Relaxed structures from a DFT study of P on O's site in ZnInGaO4 (R3m)

They can include metastable forms and reference structures, such as a clean host or a free molecule. Learned potentials proposed many of the starting structures, and made any amorphous part.

A periodic cell (Ga25In25O99PZn25, charge +1), relaxed in r2SCAN:
175
Lattice="-8.2766 -4.7785 8.5883 0 9.557 8.5883 -8.2766 4.7785 -8.5883" pbc="T T T"
Ga -9.974 3.763 -5.967
Ga -8.246 6.755 -5.968
P -7.861 4.538 -5.587
O -7.12 4.11 -4.166
O -10.024 3.848 -3.96
O -8.345 6.755 -3.961
In -13.268 1.93 -3.098
In -6.672 1.905 -3.054
In -4.987 4.824 -3.055
In -8.306 10.524 -3.098
In -9.971 1.925 -3.003
In -3.322 1.917 -3.033
In -11.668 4.797 -2.994
In -9.989 7.705 -2.995
In -6.654 7.671 -3.003
In -8.425 4.863 -2.64
O -5.078 2.931 -2.066
O -8.281 2.845 -1.924
O -11.658 2.851 -1.947
O -6.605 5.747 -1.924
O -10.09 5.825 -1.851
O -8.299 8.669 -1.947
Zn -3.269 0 0.01
Zn -1.636 2.83 0.01
Zn -11.62 2.856 0.004
Zn -4.973 2.871 -0.037
Zn -8.284 8.634 0.004
Zn -8.28 2.84 0.052
Zn -6.601 5.75 0.052
Zn -9.99 5.767 0.113
O -6.602 1.908 0.55
O -8.291 4.786 0.521
O -4.955 4.763 0.55
O -13.276 1.853 0.556
O -9.959 1.896 0.553
O -3.327 1.92 0.553
O -11.636 4.755 0.568
O -9.936 7.699 0.568
O -6.622 7.676 0.553
O -8.243 10.57 0.556
Ga -11.502 -0.984 2.519
Ga -8.256 -0.958 2.514
Ga -4.971 -0.952 2.519
O -13.15 -0.089 2.508
O -9.9 -0.003 2.499
O -6.619 0.005 2.492
O -3.309 -0.013 2.515
Ga -13.271 1.859 2.507
Ga -9.944 1.909 2.521
Ga -6.618 1.913 2.525
Ga -3.306 1.908 2.535
O -11.619 2.837 2.506
O -14.882 2.902 2.495
O -8.285 2.87 2.472
O -4.965 2.866 2.522
O -1.644 2.871 2.515
Ga -14.902 4.793 2.509
Ga -11.607 4.76 2.519
Ga -8.286 4.783 2.514
Ga -4.967 4.774 2.526
Ga -1.662 4.78 2.519
O -13.251 5.739 2.502
O -9.946 5.742 2.461
O -6.629 5.739 2.472
O -3.315 5.729 2.492
Ga -13.25 7.65 2.496
Ga -3.299 7.628 2.514
Ga -9.927 7.671 2.519
Ga -6.625 7.657 2.521
O -11.596 8.606 2.502
O -8.267 8.643 2.506
O -4.948 8.574 2.499
Ga -11.602 10.508 2.509
Ga -4.9 10.452 2.52
Ga -8.246 10.562 2.508
O -9.954 11.436 2.495
O -6.499 11.432 2.508
O -11.579 4.765 4.449
O -13.245 7.646 4.434
O -9.917 7.644 4.449
O -11.6 -0.962 4.484
O -8.293 -0.953 4.469
O -5.008 -0.936 4.47
O -13.294 1.88 4.453
O -9.946 1.906 4.463
O -6.65 1.913 4.468
O -3.329 1.921 4.486
O -14.916 4.762 4.453
O -8.294 4.788 4.454
O -4.983 4.802 4.468
O -1.694 4.803 4.47
O -6.624 7.659 4.463
O -3.322 7.657 4.469
O -11.583 10.535 4.453
O -4.968 10.525 4.484
O -8.276 10.572 4.454
In -8.293 -2.861 5.514
In -11.597 2.863 5.523
In -8.294 2.873 5.539
In -4.996 2.884 5.53
In -13.239 5.726 5.471
In -9.939 5.737 5.548
In -6.636 5.744 5.539
In -14.9 8.601 5.5
In -11.579 8.601 5.471
In -8.278 8.611 5.524
In -1.67 8.611 5.514
In -9.944 -0.003 5.557
In -6.659 0.002 5.561
In -3.332 5.764 5.561
In -4.97 8.612 5.557
O -14.9 6.658 6.483
O -13.217 9.573 6.482
O -9.949 -1.922 6.62
O -6.651 -1.925 6.613
O -11.606 0.96 6.597
O -8.308 0.962 6.606
O -5.026 0.98 6.616
O -13.245 3.82 6.581
O -9.948 3.822 6.591
O -6.645 3.835 6.594
O -3.363 3.861 6.616
O -11.603 6.698 6.569
O -8.285 6.703 6.591
O -4.988 6.712 6.606
O -1.659 6.721 6.613
O -9.931 9.559 6.582
O -6.635 9.569 6.598
O -3.311 9.575 6.62
Zn -14.855 6.496 8.384
Zn -13.054 9.616 8.383
Zn -11.556 6.671 8.54
Zn -6.654 -1.938 8.585
Zn -11.573 0.936 8.568
Zn -8.286 0.951 8.571
Zn -4.998 0.956 8.58
Zn -13.213 3.788 8.553
Zn -9.928 3.814 8.557
Zn -6.626 3.825 8.559
Zn -3.327 3.849 8.58
Zn -8.268 6.69 8.557
Zn -4.967 6.699 8.571
Zn -1.649 6.731 8.585
Zn -9.888 9.548 8.553
Zn -6.597 9.554 8.569
O -14.762 8.522 8.66
O -9.928 -0.026 9.136
O -6.643 -0.016 9.127
O -11.573 2.846 9.126
O -8.276 2.861 9.124
O -4.971 2.87 9.126
O -13.207 5.704 9.106
O -9.911 5.722 9.115
O -6.616 5.736 9.124
O -3.307 5.76 9.127
O -11.544 8.584 9.106
O -8.252 8.599 9.127
O -4.942 8.61 9.137
O -8.28 -2.956 9.19
O -1.58 8.647 9.191
Ga -14.55 8.4 10.458
O -8.287 0.957 11.09
Ga -8.279 2.868 11.086
O -9.936 3.819 11.074
O -6.627 3.826 11.072
Ga -9.913 5.723 11.088
Ga -6.624 5.735 11.086
O -11.564 6.676 11.055
O -8.276 6.695 11.075
O -4.973 6.697 11.09
O -8.294 2.88 13.03
O -9.954 5.746 13.039
O -6.642 5.741 13.03
O -8.287 4.784 15.125
Zn -8.259 4.768 17.051

A periodic cell (Ga25In25O99PZn25, charge +3), relaxed in r2SCAN:
175
Lattice="-8.2766 -4.7785 8.5883 0 9.557 8.5883 -8.2766 4.7785 -8.5883" pbc="T T T"
Ga -9.942 3.857 -5.875
Ga -6.707 4.107 -5.819
Ga -8.064 6.449 -5.783
O -9.821 3.898 -4.034
O -6.627 3.871 -3.947
O -8.228 6.669 -3.917
In -3.323 1.925 -3.111
In -8.299 10.485 -3.071
In -13.241 1.944 -3.033
In -9.922 1.923 -2.996
In -6.62 1.923 -2.966
In -11.586 4.803 -3.001
In -9.932 7.643 -2.976
In -4.937 4.797 -2.915
In -6.59 7.674 -2.912
In -8.239 4.802 -2.76
O -11.579 2.879 -1.966
O -8.287 2.841 -1.892
O -4.93 2.854 -1.945
O -9.965 5.747 -1.895
O -8.268 8.652 -1.928
O -6.553 5.778 -1.849
Zn -9.806 0.009 -0.015
Zn -12.724 0.269 0.012
Zn -1.712 2.783 -0.045
Zn -4.967 2.87 0.022
Zn -14.715 3.009 -0.045
Zn -11.482 2.977 0.004
Zn -8.31 8.56 0.036
Zn -6.681 11.146 0.007
Zn -8.258 2.863 0.081
Zn -9.934 5.761 0.073
Zn -6.588 5.755 0.117
O -9.941 1.898 0.572
O -6.6 1.892 0.571
O -3.331 1.873 0.57
O -13.177 2.015 0.55
O -11.608 4.83 0.585
O -8.28 4.79 0.563
O -4.93 4.765 0.569
O -9.968 7.673 0.579
O -6.622 7.698 0.569
O -8.367 10.494 0.577
O -7.492 13.39 0.595
P -0.614 -0.235 0.743
O -13.231 -0.008 2.317
O -14.918 2.882 2.375
O -6.645 11.672 2.425
Ga -11.564 -0.962 2.541
Ga -8.265 -0.956 2.53
Ga -4.969 -0.955 2.522
O -9.914 0.001 2.526
O -6.609 -0.008 2.531
O -3.302 -0.047 2.472
Ga -9.924 1.914 2.545
Ga -6.592 1.909 2.532
Ga -3.232 1.883 2.53
O -1.464 2.694 2.46
O -4.91 2.844 2.525
O -11.583 2.882 2.526
O -8.262 2.868 2.484
Ga -1.61 4.646 2.512
Ga -14.898 4.786 2.527
Ga -8.267 4.79 2.537
Ga -4.934 4.768 2.523
O -3.249 5.693 2.503
O -13.255 5.751 2.516
O -9.929 5.758 2.513
O -6.602 5.752 2.465
Ga -13.212 7.645 2.46
Ga -3.312 7.631 2.52
Ga -9.925 7.679 2.543
Ga -6.62 7.681 2.531
O -11.592 8.632 2.522
O -4.961 8.648 2.501
O -8.278 8.666 2.52
Ga -11.597 10.53 2.521
Ga -8.277 10.601 2.548
Ga -5.009 10.59 2.536
O -9.975 11.543 2.47
Ga -13.24 1.93 2.551
Ga -11.589 4.798 2.553
O -1.646 4.685 4.445
O -3.317 7.644 4.449
O -13.206 7.651 4.449
O -8.268 -0.966 4.481
O -11.622 -0.915 4.475
O -4.938 -0.946 4.489
O -13.28 1.901 4.483
O -9.932 1.92 4.48
O -6.623 1.914 4.468
O -3.26 1.892 4.471
O -14.886 4.791 4.505
O -11.603 4.802 4.49
O -8.275 4.787 4.468
O -4.984 4.779 4.452
O -6.646 7.648 4.458
O -9.941 7.67 4.481
O -11.604 10.526 4.506
O -8.282 10.58 4.476
O -5.038 10.561 4.452
In -8.284 -2.869 5.515
In -9.924 0.001 5.542
In -6.623 0.01 5.527
In -11.581 2.882 5.541
In -8.278 2.873 5.543
In -4.962 2.865 5.499
In -9.929 5.745 5.538
In -6.627 5.742 5.544
In -3.324 5.715 5.463
In -8.283 8.618 5.526
In -4.993 8.602 5.472
In -13.244 5.767 5.575
In -11.585 8.612 5.552
In -1.684 8.589 5.585
O -1.672 6.63 6.533
O -3.38 9.585 6.512
O -9.925 -1.938 6.591
O -6.642 -1.937 6.64
O -8.273 0.95 6.595
O -11.548 0.981 6.63
O -4.974 0.966 6.6
O -9.932 3.839 6.6
O -6.615 3.822 6.571
O -3.329 3.827 6.591
O -13.217 3.873 6.644
O -11.605 6.724 6.603
O -8.286 6.708 6.594
O -4.96 6.696 6.568
O -6.634 9.549 6.598
O -9.947 9.569 6.615
O -14.919 6.87 6.663
O -13.305 9.567 6.737
Zn -14.976 8.818 7.454
O -1.654 8.647 8.402
Zn -3.512 9.629 8.44
Zn -6.641 3.819 8.505
Zn -3.325 3.836 8.545
Zn -1.713 6.563 8.471
Zn -8.293 6.688 8.55
Zn -4.973 6.689 8.523
Zn -11.544 0.921 8.605
Zn -8.304 0.919 8.551
Zn -4.959 1.005 8.557
Zn -13.205 3.802 8.619
Zn -9.952 3.824 8.56
Zn -11.561 6.667 8.562
Zn -6.621 9.557 8.561
O -8.644 -3.528 9.019
O -9.911 -0.122 9.131
O -6.609 0.049 9.12
O -11.582 2.831 9.145
O -8.272 2.849 9.088
O -4.992 2.907 9.132
O -9.932 5.73 9.126
O -6.627 5.712 9.101
O -3.332 5.735 9.129
O -13.242 5.759 9.145
O -11.451 8.56 9.139
O -4.984 8.586 9.126
O -8.231 8.583 9.152
O -8.281 0.899 11.031
Ga -8.353 2.802 10.998
O -9.948 3.825 11.027
Ga -6.619 5.795 11.014
O -4.95 6.707 11.046
Ga -9.94 5.725 11.099
O -11.59 6.697 11.101
O -8.291 6.69 11.075
O -6.657 3.821 11.184
O -8.423 2.737 12.943
O -9.934 5.709 13.048
O -6.557 5.865 12.969
In -6.726 3.827 13.446
O -8.113 4.698 14.911

A periodic cell (Ga25In25O99PZn25, charge +2, atomic moments summing to 0.6 μB), relaxed in r2SCAN:
175
Lattice="-8.2766 -4.7785 8.5883 0 9.557 8.5883 -8.2766 4.7785 -8.5883" pbc="T T T"
Ga -9.805 3.756 -6.366
Ga -8.156 6.611 -6.368
Ga -6.657 3.844 -6.332
P -8.552 4.937 -4.77
O -7.193 4.152 -4.373
O -9.614 4.13 -3.716
O -8.386 6.26 -3.717
In -13.223 1.927 -3.111
In -3.312 1.911 -3.125
In -8.281 10.486 -3.111
In -9.897 1.915 -2.998
In -6.642 1.854 -3.028
In -11.612 4.828 -2.967
In -4.929 4.824 -3.031
In -9.988 7.641 -2.967
In -6.608 7.612 -2.998
O -5.057 2.919 -2.077
O -11.535 2.895 -1.998
O -8.276 8.539 -1.998
In -8.371 4.832 -1.924
O -8.209 2.734 -1.848
O -6.473 5.741 -1.848
O -10.188 5.882 -1.703
Zn -4.928 2.845 -0.053
Zn -11.605 2.846 -0.008
Zn -8.268 8.626 -0.008
Zn -8.249 2.719 0.163
Zn -10.097 5.829 0.246
Zn -6.48 5.784 0.163
O -8.286 4.783 0.307
O -13.26 1.88 0.54
O -3.276 1.891 0.521
O -8.259 10.543 0.54
O -9.976 1.879 0.572
O -6.528 1.867 0.563
O -11.686 4.724 0.608
O -4.882 4.718 0.563
O -6.616 7.699 0.573
O -9.935 7.757 0.608
O -8.252 2.888 2.383
O -9.914 5.723 2.407
O -6.628 5.701 2.383
Ga -11.591 -0.964 2.499
Ga -8.255 -0.954 2.495
Ga -4.904 -0.954 2.503
O -13.268 -0.056 2.542
O -3.206 -0.071 2.486
O -9.929 -0.017 2.502
O -6.58 -0.019 2.51
Ga -13.282 1.864 2.515
Ga -9.948 1.897 2.536
Ga -6.551 1.892 2.525
Ga -3.212 1.854 2.506
O -11.624 2.819 2.543
O -4.882 2.818 2.535
O -1.542 2.811 2.487
O -14.892 2.89 2.521
Ga -4.914 4.725 2.525
Ga -1.627 4.722 2.502
Ga -14.903 4.777 2.517
O -13.264 5.734 2.544
O -3.275 5.706 2.51
Ga -13.242 7.645 2.52
Ga -3.302 7.624 2.494
Ga -6.618 7.666 2.536
O -11.599 8.619 2.544
O -4.951 8.606 2.502
O -8.254 8.656 2.543
Ga -11.589 10.516 2.517
Ga -4.961 10.519 2.499
Ga -8.256 10.57 2.515
O -9.949 11.451 2.524
O -6.587 11.519 2.542
Ga -11.632 4.738 2.551
Ga -8.272 4.775 2.567
Ga -9.92 7.704 2.551
O -8.269 -0.951 4.438
O -6.643 1.935 4.446
O -4.998 4.784 4.446
O -3.311 7.635 4.438
O -11.616 -0.935 4.459
O -4.898 -0.918 4.462
O -13.282 1.888 4.488
O -9.903 1.933 4.458
O -3.274 1.889 4.475
O -14.911 4.708 4.48
O -1.655 4.7 4.462
O -11.56 4.778 4.466
O -8.28 4.779 4.475
O -13.235 7.64 4.46
O -9.919 7.621 4.466
O -6.626 7.608 4.458
O -5 10.525 4.46
O -11.533 10.558 4.48
O -8.275 10.557 4.489
In -8.269 -2.862 5.476
In -9.916 0 5.507
In -6.619 0.005 5.494
In -11.574 2.873 5.538
In -4.978 2.873 5.511
In -13.246 5.723 5.513
In -3.315 5.728 5.494
In -14.892 8.596 5.463
In -11.581 8.608 5.513
In -8.276 8.585 5.539
In -4.959 8.585 5.507
In -1.657 8.591 5.476
In -8.273 2.868 5.582
In -9.932 5.733 5.588
In -6.621 5.728 5.582
O -9.95 -1.92 6.536
O -6.595 -1.907 6.535
O -14.913 6.674 6.532
O -1.647 6.663 6.536
O -13.237 9.576 6.532
O -3.313 9.575 6.537
O -8.273 0.942 6.582
O -11.547 0.966 6.591
O -5.021 0.983 6.598
O -13.226 3.821 6.598
O -9.932 3.82 6.613
O -6.619 3.82 6.607
O -3.363 3.855 6.598
O -11.602 6.697 6.586
O -8.276 6.689 6.613
O -4.953 6.692 6.582
O -9.923 9.541 6.598
O -6.61 9.513 6.592
Zn -9.941 -1.908 8.491
Zn -6.558 -1.877 8.48
Zn -8.273 0.944 8.548
Zn -14.888 6.633 8.47
Zn -1.654 6.617 8.48
Zn -11.593 6.692 8.548
Zn -4.954 6.691 8.549
Zn -13.189 9.576 8.469
Zn -3.318 9.562 8.491
Zn -11.535 0.941 8.561
Zn -5.006 0.962 8.563
Zn -13.215 3.836 8.569
Zn -9.933 3.815 8.584
Zn -6.612 3.816 8.577
Zn -3.337 3.853 8.564
Zn -8.271 6.692 8.584
Zn -9.93 9.525 8.569
Zn -6.583 9.518 8.562
O -8.249 -2.903 8.93
O -14.873 8.587 8.947
O -1.61 8.594 8.932
O -9.908 -0.037 9.12
O -6.632 -0.017 9.125
O -11.593 2.84 9.124
O -8.27 2.849 9.112
O -4.951 2.857 9.147
O -13.251 5.743 9.124
O -9.942 5.739 9.11
O -6.603 5.736 9.113
O -3.302 5.751 9.126
O -11.6 8.603 9.124
O -8.257 8.618 9.124
O -4.922 8.598 9.121
O -9.933 3.816 11.047
O -8.272 6.692 11.047
O -8.277 0.939 11.09
Ga -8.277 2.856 11.073
O -6.62 3.821 11.067
Ga -9.93 5.732 11.071
Ga -6.612 5.738 11.073
O -11.588 6.689 11.087
O -4.953 6.696 11.091
O -8.28 2.845 13.008
O -9.932 5.733 13.007
O -6.605 5.746 13.009
O -8.271 4.774 15.055
Zn -8.233 4.753 16.964

A periodic cell (Ga25In25O99PZn25, charge +5), relaxed in r2SCAN:
175
Lattice="-8.2766 -4.7785 8.5883 0 9.557 8.5883 -8.2766 4.7785 -8.5883" pbc="T T T"
P -8.767 4.573 -7.488
Ga -6.373 3.635 -5.914
Ga -8.332 6.991 -5.89
Ga -9.999 3.784 -5.71
O -6.724 3.865 -4.141
O -8.287 6.585 -4.113
O -9.898 3.839 -3.911
In -3.312 1.912 -3.076
In -13.24 1.944 -3.025
In -6.626 1.881 -2.974
In -4.959 4.788 -2.985
In -9.973 7.66 -2.991
In -6.612 7.652 -2.989
In -8.301 10.507 -3.03
In -9.932 1.876 -2.91
In -11.623 4.806 -2.91
In -8.278 4.779 -2.8
O -4.979 2.878 -1.985
O -8.273 8.589 -1.972
O -8.25 2.835 -1.906
O -11.608 2.851 -1.909
O -6.598 5.75 -1.937
O -9.948 5.779 -1.909
Zn -3.445 0.068 -0.082
Zn -12.692 0.257 -0.05
Zn -14.624 3.094 -0.08
Zn -5.016 2.88 0.001
Zn -1.877 2.963 -0.043
Zn -8.321 8.494 0.011
Zn -6.6 10.864 -0.021
Zn -8.258 2.853 0.079
Zn -11.487 2.964 0.052
Zn -6.609 5.734 0.067
Zn -9.939 5.755 0.071
O -8.285 4.782 0.546
O -9.939 1.879 0.566
O -6.608 1.875 0.57
O -3.351 1.896 0.587
O -13.213 1.967 0.577
O -11.623 4.83 0.578
O -4.941 4.771 0.556
O -9.986 7.664 0.581
O -6.613 7.674 0.552
O -8.347 10.458 0.581
O -7.303 13.54 0.936
O -0.302 1.33 0.976
O -13.21 -0.057 2.322
O -14.944 2.926 2.371
O -6.565 11.389 2.374
Ga -11.496 -0.986 2.533
Ga -4.957 -0.957 2.54
O -9.886 -0.004 2.529
O -3.269 -0.044 2.456
Ga -13.251 1.916 2.533
Ga -9.926 1.909 2.542
Ga -6.62 1.903 2.536
O -11.598 2.87 2.499
O -8.277 2.866 2.475
O -4.966 2.863 2.53
O -1.714 2.955 2.472
Ga -11.59 4.793 2.549
Ga -8.278 4.78 2.535
Ga -4.969 4.777 2.53
Ga -14.888 4.859 2.527
Ga -1.687 4.851 2.534
O -9.935 5.74 2.502
O -6.622 5.735 2.462
O -13.241 5.773 2.53
O -3.325 5.751 2.528
Ga -6.623 7.64 2.535
Ga -3.293 7.645 2.542
Ga -13.215 7.67 2.484
Ga -9.941 7.65 2.549
O -11.587 8.63 2.549
O -8.282 8.602 2.517
O -4.951 8.563 2.52
Ga -4.892 10.439 2.539
Ga -11.6 10.519 2.541
O -9.963 11.518 2.47
Ga -8.239 -0.967 2.553
O -6.594 -0.01 2.56
Ga -3.336 1.898 2.555
Ga -8.304 10.498 2.559
O -13.31 1.879 4.435
O -8.279 -0.971 4.504
O -11.623 -0.937 4.466
O -4.917 -0.934 4.506
O -9.945 1.917 4.471
O -6.635 1.923 4.472
O -3.285 1.872 4.482
O -14.906 4.794 4.499
O -11.605 4.78 4.481
O -8.278 4.783 4.465
O -4.975 4.79 4.464
O -1.645 4.757 4.484
O -13.214 7.635 4.476
O -6.628 7.645 4.467
O -9.938 7.652 4.487
O -3.287 7.664 4.49
O -11.595 10.518 4.538
O -4.996 10.538 4.467
O -8.291 10.565 4.477
In -9.928 0.009 5.542
In -6.63 0.022 5.516
In -11.583 2.873 5.53
In -8.285 2.879 5.544
In -4.983 2.884 5.513
In -9.924 5.73 5.541
In -6.627 5.738 5.548
In -3.329 5.744 5.519
In -8.273 8.587 5.534
In -4.97 8.59 5.522
In -8.269 -2.86 5.571
In -13.234 5.744 5.564
In -11.584 8.584 5.556
In -1.649 8.603 5.597
O -9.932 -1.929 6.639
O -6.624 -1.91 6.646
O -11.59 0.97 6.597
O -8.284 0.958 6.595
O -5.002 0.988 6.625
O -13.246 3.83 6.607
O -9.945 3.828 6.599
O -6.627 3.829 6.581
O -3.338 3.838 6.602
O -11.604 6.696 6.602
O -8.284 6.693 6.602
O -4.964 6.697 6.598
O -1.654 6.678 6.606
O -9.942 9.525 6.638
O -6.627 9.534 6.607
O -3.327 9.576 6.585
O -14.921 6.808 6.74
O -13.369 9.501 6.741
Zn -15.036 8.673 7.58
Zn -8.289 0.989 8.543
Zn -6.631 3.848 8.509
Zn -1.686 6.576 8.525
Zn -11.587 0.962 8.563
Zn -4.956 1.054 8.577
Zn -13.169 3.709 8.571
Zn -9.921 3.836 8.555
Zn -3.328 3.857 8.556
Zn -11.519 6.647 8.551
Zn -8.269 6.685 8.556
Zn -4.964 6.695 8.551
Zn -9.778 9.54 8.593
Zn -6.595 9.536 8.57
O -1.443 8.749 8.663
O -9.921 0.011 9.132
O -6.61 0.091 9.142
O -8.248 2.892 9.125
O -13.135 5.651 9.141
O -9.897 5.727 9.146
O -6.608 5.726 9.127
O -11.447 8.546 9.148
O -11.533 2.84 9.151
O -4.991 2.937 9.156
O -3.315 5.75 9.152
O -8.204 8.572 9.173
O -4.947 8.593 9.151
Ga -8.319 2.856 11.04
Ga -6.609 5.8 11.039
O -8.285 0.953 11.06
O -9.934 3.834 11.085
Ga -9.902 5.726 11.118
O -11.559 6.672 11.118
O -8.273 6.69 11.104
O -4.939 6.707 11.083
O -6.636 3.851 11.233
O -8.366 2.775 13.003
O -6.567 5.889 13.007
O -9.902 5.724 13.092
In -6.679 3.876 13.535
O -8.091 4.707 15.04

A periodic cell (Ga25In25O99PZn25, charge +4, atomic moments summing to 0.7 μB), relaxed in r2SCAN:
175
Lattice="-8.2766 -4.7785 8.5883 0 9.557 8.5883 -8.2766 4.7785 -8.5883" pbc="T T T"
P -8.296 5.348 -7.7
Ga -9.916 3.746 -5.863
Ga -6.653 3.737 -5.871
Ga -8.282 6.71 -5.789
O -9.869 3.835 -4.01
O -6.696 3.836 -4.015
O -8.281 6.602 -3.97
In -13.227 1.943 -3.068
In -3.332 1.942 -3.075
In -8.279 10.487 -3.066
In -11.6 4.793 -2.965
In -4.962 4.792 -2.969
In -9.933 1.89 -2.927
In -6.627 1.89 -2.934
In -9.959 7.643 -2.939
In -6.603 7.645 -2.94
In -8.281 4.758 -2.772
O -4.965 2.869 -1.952
O -8.279 2.818 -1.881
O -11.596 2.869 -1.946
O -9.967 5.745 -1.886
O -6.594 5.745 -1.888
O -8.28 8.611 -1.936
Zn -8.236 12.769 -0.877
Zn -13.161 0.103 -0.07
Zn -3.386 0.105 -0.061
Zn -1.784 2.984 -0.097
Zn -11.59 2.876 0.031
Zn -4.983 2.882 0.022
Zn -8.286 8.468 0.029
Zn -6.486 10.93 -0.007
Zn -10.071 11.006 0.022
Zn -8.283 2.841 0.1
Zn -9.968 5.714 0.093
Zn -6.598 5.721 0.091
O -8.278 10.474 0.538
O -13.281 1.93 0.578
O -9.966 1.892 0.567
O -6.598 1.894 0.569
O -3.291 1.942 0.581
O -11.64 4.774 0.581
O -8.28 4.783 0.562
O -4.923 4.779 0.579
O -9.978 7.657 0.582
O -6.584 7.667 0.581
O -9.987 11.476 2.289
O -6.57 11.466 2.304
O -13.35 -0.054 2.436
O -3.22 -0.047 2.448
Ga -11.621 -0.954 2.527
Ga -8.28 -0.958 2.534
Ga -4.942 -0.952 2.53
O -9.959 -0.017 2.5
O -6.603 -0.015 2.504
Ga -13.289 1.89 2.549
Ga -9.95 1.902 2.529
Ga -6.612 1.903 2.53
Ga -3.278 1.898 2.548
O -11.631 2.841 2.522
O -4.936 2.847 2.53
O -14.971 2.866 2.479
O -8.281 2.856 2.475
O -1.592 2.87 2.485
Ga -14.913 4.782 2.539
Ga -11.606 4.761 2.543
Ga -8.28 4.773 2.54
Ga -4.955 4.765 2.541
Ga -1.644 4.783 2.539
O -9.947 5.727 2.494
O -6.614 5.731 2.491
Ga -13.269 7.618 2.536
Ga -3.282 7.618 2.545
O -8.28 8.613 2.495
Ga -8.278 10.519 2.543
O -13.268 5.714 2.558
O -3.29 5.713 2.561
Ga -9.947 7.641 2.558
Ga -6.61 7.644 2.558
O -11.62 8.572 2.559
O -4.933 8.568 2.564
Ga -11.651 10.474 2.556
Ga -4.907 10.472 2.558
O -11.654 -0.913 4.461
O -8.281 -0.949 4.473
O -4.91 -0.916 4.466
O -13.3 1.896 4.485
O -9.935 1.924 4.462
O -6.629 1.922 4.464
O -3.263 1.898 4.486
O -14.89 4.764 4.535
O -11.579 4.77 4.483
O -8.28 4.78 4.473
O -4.985 4.775 4.482
O -1.667 4.768 4.539
O -13.242 7.603 4.512
O -9.929 7.648 4.493
O -3.305 7.606 4.517
O -6.629 7.65 4.493
O -11.544 10.537 4.48
O -5.012 10.532 4.483
O -8.283 10.578 4.455
In -14.874 8.664 5.342
In -1.678 8.66 5.378
In -9.938 0.022 5.5
In -6.626 0.02 5.505
In -11.582 2.865 5.527
In -8.282 2.872 5.547
In -4.98 2.865 5.521
In -13.215 5.721 5.541
In -3.348 5.719 5.538
In -8.279 -2.84 5.611
In -9.925 5.727 5.562
In -6.636 5.731 5.562
In -11.583 8.601 5.563
In -8.279 8.597 5.558
In -4.974 8.601 5.567
O -9.974 -1.867 6.569
O -6.59 -1.869 6.574
O -11.58 0.978 6.611
O -8.282 0.961 6.595
O -4.983 0.98 6.612
O -13.23 3.845 6.637
O -9.938 3.818 6.608
O -6.623 3.819 6.604
O -3.332 3.846 6.633
O -11.607 6.688 6.614
O -8.281 6.688 6.622
O -4.95 6.688 6.617
O -9.931 9.534 6.634
O -6.629 9.536 6.634
O -13.272 9.563 6.587
O -3.289 9.568 6.594
O -15.041 6.831 6.784
O -1.489 6.855 6.801
Zn -6.518 -1.806 8.502
Zn -8.278 0.984 8.546
Zn -6.645 3.825 8.547
O -8.289 -2.974 8.568
Zn -11.559 0.946 8.572
Zn -5.001 0.944 8.573
Zn -13.142 3.695 8.591
Zn -3.408 3.706 8.588
Zn -9.907 3.824 8.557
Zn -11.525 6.694 8.571
Zn -8.28 6.689 8.585
Zn -5.03 6.698 8.577
Zn -9.931 9.537 8.613
Zn -6.624 9.539 8.611
O -11.645 8.6 9.138
O -4.912 8.606 9.14
O -9.906 0.013 9.159
O -6.654 0.009 9.159
O -11.508 2.827 9.183
O -5.044 2.831 9.18
O -8.272 2.871 9.178
O -13.087 5.611 9.169
O -3.465 5.616 9.165
O -9.922 5.711 9.154
O -6.636 5.709 9.153
O -8.277 8.598 9.153
O -15.36 9.15 9.222
O -1.243 9.17 9.229
O -8.279 0.942 11.149
Ga -8.277 2.861 11.112
Ga -9.921 5.751 11.108
Ga -6.639 5.757 11.101
O -11.581 6.699 11.11
O -8.281 6.698 11.074
O -4.975 6.701 11.099
O -9.926 3.834 11.205
O -6.626 3.836 11.223
O -8.28 2.797 13.068
O -9.932 5.814 13.059
O -6.625 5.827 13.054
O -8.268 4.697 15.07
